Trigonal TiNbO4 from first principles

This crystal was modelled from HfZrO4 (R-3m; itself made from ZrO2 by substitution) by replacing Hf by Ti, then replacing Zr by Ta, then replacing Ta by Nb.

How was it computed?
PBEsol: plane-wave DFT (VASP), gave the structure
MACE-MPA-0: machine-learned potential, relaxed for itself

Computing times, on virtual CPUs of a shared server
Method | k-points | One run
PBEsol (VASP) | 13×13×13 | 2.9 min on 4 CPUs
r2SCAN (VASP) | 13×13×13 | 4.2 min on 8 CPUs
MACE-MPA-0 | n/a | under 1 s on 1 CPU
One run is the wall time to compute the 6-atom cell from scratch, at fixed geometry with those k-points, plus any analysis of its bands, orbitals and charges, which differs between methods.

A machine-learned potential finds that this structure, once disturbed, distorts and gains at least 160 meV per atom. The density of states is a broadened average over interpolated bands, and can be 20% or more from the value at the Fermi level itself. PBEsol often misses the gap of magnetic compounds like this one. Bulk TiNbO4 was computed with parallel spins. At its relaxed geometry under PBEsol, the lower of two antiparallel starts ends about 35 meV per magnetic atom higher, and no other order was tried.

Where are the atoms?
The crystal is trigonal (R-3m). Its primitive cell in extended XYZ format, in Å:
6
Lattice="-3.465 0 0 1.7325 -3.0008 0 1.7325 1.0003 5.5742" pbc="T T T"
O -1.733 -1 0.703
O 0 0 2.113
O 0 -2.001 3.461
O 1.733 -1 4.871
Nb 1.733 -1 2.787
Ti 0 0 0

What does the calculation predict?
Property | PBEsol | MACE-MPA-0
Formation energy (eV/atom) | −2.726 | −2.692
Spin moment per atom (μB) | 0.16 | n/a
Volume per atom (Å³) | 9.66 | 10.19
Bulk modulus (GPa) | n/a | 235
Density of states at E_F (states/eV per atom) | 0.63 | n/a

It has no band gap in PBEsol, and the states at the Fermi level are mainly Ti d and Nb d.

What has been measured?
A sample of this composition has been made, with a cell that fits P42/mnm (quoted by Hiroi, 2015).

What is known of its stability?
At 0 K, MACE-MPA-0 finds it unstable, with imaginary vibration in a supercell of 48 atoms (down to 242i cm⁻¹).